Relaxed structures: Ba2ZnBi2

A uniaxial stress strained Ba2ZnBi2 along [010]. Positive strain is tensile. Indices refer to the conventional cell of the ordered crystal (Ibam). The atoms and the rest of the lattice relaxed, so that the only stress is the imposed one.

Ba2ZnBi2 (Ibam), -2.4% uniaxial strain along [010], relaxed in HSE06 (VASP):
{"group": "Ibam", "cell": {"a": 7.406, "b": 14.108, "c": 7.163}, "sites": [["Ba", "8j", 0.2038, 0.3656, 0.5], ["Bi", "8j", 0.2073, 0.1141, 0.5], ["Zn", "4a", 0, 0, 0.25]]}

Ba2ZnBi2 (Ibam), -2.4% uniaxial strain along [010], relaxed in PBEsol (VASP):
{"group": "Ibam", "cell": {"a": 7.283, "b": 13.919, "c": 7.061}, "sites": [["Ba", "8j", 0.2062, 0.3664, 0.5], ["Bi", "8j", 0.2084, 0.1153, 0.5], ["Zn", "4a", 0, 0, 0.25]]}

Ba2ZnBi2 (Ibam), -2.4% uniaxial strain along [010], relaxed in r2SCAN (VASP):
{"group": "Ibam", "cell": {"a": 7.392, "b": 14.118, "c": 7.166}, "sites": [["Ba", "8j", 0.2051, 0.3656, 0.5], ["Bi", "8j", 0.207, 0.1138, 0.5], ["Zn", "4a", 0, 0, 0.25]]}

Ba2ZnBi2 (Ibam), -1.2% uniaxial strain along [010], relaxed in HSE06 (VASP):
{"group": "Ibam", "cell": {"a": 7.381, "b": 14.281, "c": 7.154}, "sites": [["Ba", "8j", 0.2052, 0.3652, 0.5], ["Bi", "8j", 0.2078, 0.1135, 0.5], ["Zn", "4a", 0, 0, 0.25]]}

Ba2ZnBi2 (Ibam), -1.2% uniaxial strain along [010], relaxed in PBEsol (VASP):
{"group": "Ibam", "cell": {"a": 7.262, "b": 14.09, "c": 7.052}, "sites": [["Ba", "8j", 0.2076, 0.3659, 0.5], ["Bi", "8j", 0.2091, 0.1145, 0.5], ["Zn", "4a", 0, 0, 0.25]]}

Ba2ZnBi2 (Ibam), -1.2% uniaxial strain along [010], relaxed in r2SCAN (VASP):
{"group": "Ibam", "cell": {"a": 7.369, "b": 14.292, "c": 7.157}, "sites": [["Ba", "8j", 0.2064, 0.3652, 0.5], ["Bi", "8j", 0.2076, 0.1132, 0.5], ["Zn", "4a", 0, 0, 0.25]]}

Ba2ZnBi2 (Ibam), +1.2% uniaxial strain along [010], relaxed in HSE06 (VASP):
{"group": "Ibam", "cell": {"a": 7.334, "b": 14.628, "c": 7.129}, "sites": [["Ba", "8j", 0.2076, 0.3646, 0.5], ["Bi", "8j", 0.2089, 0.1122, 0.5], ["Zn", "4a", 0, 0, 0.25]]}

Ba2ZnBi2 (Ibam), +1.2% uniaxial strain along [010], relaxed in PBEsol (VASP):
{"group": "Ibam", "cell": {"a": 7.221, "b": 14.433, "c": 7.031}, "sites": [["Ba", "8j", 0.21, 0.3652, 0.5], ["Bi", "8j", 0.2105, 0.113, 0.5], ["Zn", "4a", 0, 0, 0.25]]}

Ba2ZnBi2 (Ibam), +1.2% uniaxial strain along [010], relaxed in r2SCAN (VASP):
{"group": "Ibam", "cell": {"a": 7.328, "b": 14.639, "c": 7.136}, "sites": [["Ba", "8j", 0.2088, 0.3647, 0.5], ["Bi", "8j", 0.2088, 0.1119, 0.5], ["Zn", "4a", 0, 0, 0.25]]}

Ba2ZnBi2 (Ibam), +2.4% uniaxial strain along [010], relaxed in HSE06 (VASP):
{"group": "Ibam", "cell": {"a": 7.315, "b": 14.801, "c": 7.12}, "sites": [["Ba", "8j", 0.2087, 0.3645, 0.5], ["Bi", "8j", 0.2093, 0.1116, 0.5], ["Zn", "4a", 0, 0, 0.25]]}

Ba2ZnBi2 (Ibam), +2.4% uniaxial strain along [010], relaxed in PBEsol (VASP):
{"group": "Ibam", "cell": {"a": 7.202, "b": 14.604, "c": 7.021}, "sites": [["Ba", "8j", 0.2111, 0.365, 0.5], ["Bi", "8j", 0.2113, 0.1122, 0.5], ["Zn", "4a", 0, 0, 0.25]]}

Ba2ZnBi2 (Ibam), +2.4% uniaxial strain along [010], relaxed in r2SCAN (VASP):
{"group": "Ibam", "cell": {"a": 7.309, "b": 14.813, "c": 7.126}, "sites": [["Ba", "8j", 0.2097, 0.3646, 0.5], ["Bi", "8j", 0.2094, 0.1112, 0.5], ["Zn", "4a", 0, 0, 0.25]]}

Ba2ZnBi2 (Ibam), +2.4% uniaxial strain along [010], other dimensions held, relaxed in HSE06 (VASP):
{"group": "Ibam", "cell": {"a": 7.355, "b": 14.801, "c": 7.14}, "sites": [["Ba", "8j", 0.2086, 0.3647, 0.5], ["Bi", "8j", 0.2087, 0.1116, 0.5], ["Zn", "4a", 0, 0, 0.25]]}

Ba2ZnBi2 (Ibam), +2.4% uniaxial strain along [010], other dimensions held, relaxed in PBEsol (VASP):
{"group": "Ibam", "cell": {"a": 7.241, "b": 14.604, "c": 7.041}, "sites": [["Ba", "8j", 0.2109, 0.3653, 0.5], ["Bi", "8j", 0.2104, 0.1123, 0.5], ["Zn", "4a", 0, 0, 0.25]]}

Ba2ZnBi2 (Ibam), +2.4% uniaxial strain along [010], other dimensions held, relaxed in r2SCAN (VASP):
{"group": "Ibam", "cell": {"a": 7.348, "b": 14.813, "c": 7.146}, "sites": [["Ba", "8j", 0.2098, 0.3649, 0.5], ["Bi", "8j", 0.2087, 0.1112, 0.5], ["Zn", "4a", 0, 0, 0.25]]}
